Crystal record: CsBaSb4 (Pm)

The starting structure is that of BaSb2 (P2_1/m), with half of the Ba replaced by Cs in one ordered arrangement.

The geometry is from PBE (VASP, 520 eV cutoff) under symmetry constraints. Values from the machine-learned potential PET-OMat-S follow a separate relaxation.

Computing times, on virtual CPUs of a shared server
Method | k-points | One run
PBE (VASP) | 8×9×4 | 2.9 min on 2 CPUs
TPSS (VASP) | 8×9×4 | 5.6 min on 4 CPUs
PET-OMat-S | n/a | under 1 s on 1 CPU
One run is the wall time to compute the 6-atom cell from scratch, at fixed geometry with those k-points, plus any analysis of its bands, orbitals and charges, which differs between methods.

The density of states is a broadened average over interpolated bands, and can be 20% or more from the value at the Fermi level itself.

data_CsBaSb4
_symmetry_space_group_name_H-M 'Pm'
_symmetry_Int_Tables_number 6
_cell_length_a 5.484
_cell_length_b 4.316
_cell_length_c 10.597
_cell_angle_alpha 90
_cell_angle_beta 100.3
_cell_angle_gamma 90
loop_
_atom_site_label
_atom_site_fract_x
_atom_site_fract_y
_atom_site_fract_z
Sb1 0.9969 0.5 0.545
Sb2 0.9769 0 0.3601
Sb3 0.8565 0.5 0.0645
Sb4 0.1677 0 0.01
Cs1 0.5643 0 0.731
Ba1 0.4378 0.5 0.2895

Formation energy (eV/atom): PBE gives −0.509, PET-OMat-S gives −0.491
Volume per atom (Å³): PBE gives 41.13, PET-OMat-S gives 41.43
Bulk modulus (GPa): PET-OMat-S gives 18
Density of states at E_F (states/eV per atom): PBE gives 0.30

It has no band gap in PBE, and the states at the Fermi level are mainly Sb p. Local-orbital revPBE+D3(BJ) in the program CP2K disagrees on the volume per atom, giving 38.11 Å³.

At 0 K, PET-OMat-S finds no imaginary vibration in a supercell of 48 atoms.